Computed properties of Ga2BP3 (Imm2)

The starting structure is that of GaP (F-43m), with 1/3 of the Ga replaced by B in one ordered arrangement.

Method
Structure relaxed by r2SCAN in our DFT code. Also run on that structure: the hybrid PBE0@PBE (GPAW). Relaxed separately: PBEsol (VASP) and the machine-learned potential PET-MAD-S 1.6.

Computing times, on virtual CPUs of a shared Intel Xeon (Granite Rapids) server
Method | k-points | One run
r2SCAN (our DFT code) | 8×8×8 | not given
r2SCAN (VASP) | 8×8×8 | not given
PBEsol (VASP) | 8×8×8 | not given
GLLB-SC (GPAW) | 8×8×8 | 3.8 min on 1 CPU
PBE0@PBE (GPAW) | 4×4×4 | 2.1 min on 2 CPUs
PET-MAD-S 1.6 | n/a | under 1 s on 1 CPU
One run is the wall time to compute the 6-atom cell from scratch, at fixed geometry with those k-points, plus any analysis of its bands, orbitals and charges, which differs between methods.

The formation energy's elemental references include orthorhombic P. In r2SCAN, the conduction edge lies off the points of symmetry and was only roughly located, which at times puts the electron mass 10% or more off.

Structure
The crystal is orthorhombic (Imm2). Its primitive cell in extended XYZ format, in Å:
6
Lattice="-3.608 0 0 0 0 -5.2106 1.804 -5.4443 -2.6053" pbc="T T T"
B 0 0 -0.035
P -1.804 0 -4.157
P -1.804 -3.816 -3.764
P 0 -1.628 -1.158
Ga 0 -3.674 -5.213
Ga -1.804 -1.77 -2.608

Ga has 4 P at 2.32 to 2.35 Å; B has 4 P at 1.98 to 2.11 Å.

Properties
Property | Method and value
Band gap (eV) | r2SCAN gives 1.04, PBE0@PBE gives 2.21, PBEsol gives 0.67
Formation energy (eV/atom) | r2SCAN gives −0.376, PBEsol gives −0.291, PET-MAD-S 1.6 gives −0.379
Volume per atom (Å³) | r2SCAN gives 17.06, PBEsol gives 16.86, PET-MAD-S 1.6 gives 16.98
Bulk modulus (GPa) | PET-MAD-S 1.6 gives 100
Harmonic-mean electron mass (m_e) | r2SCAN gives 0.336, PBEsol gives 0.334
Harmonic-mean hole mass (m_e) | r2SCAN gives 0.24, PBEsol gives 0.24

In r2SCAN the gap is indirect; the valence edge is mainly P p.

Stability
At 0 K, PBEsol finds no imaginary vibration at the zone centre.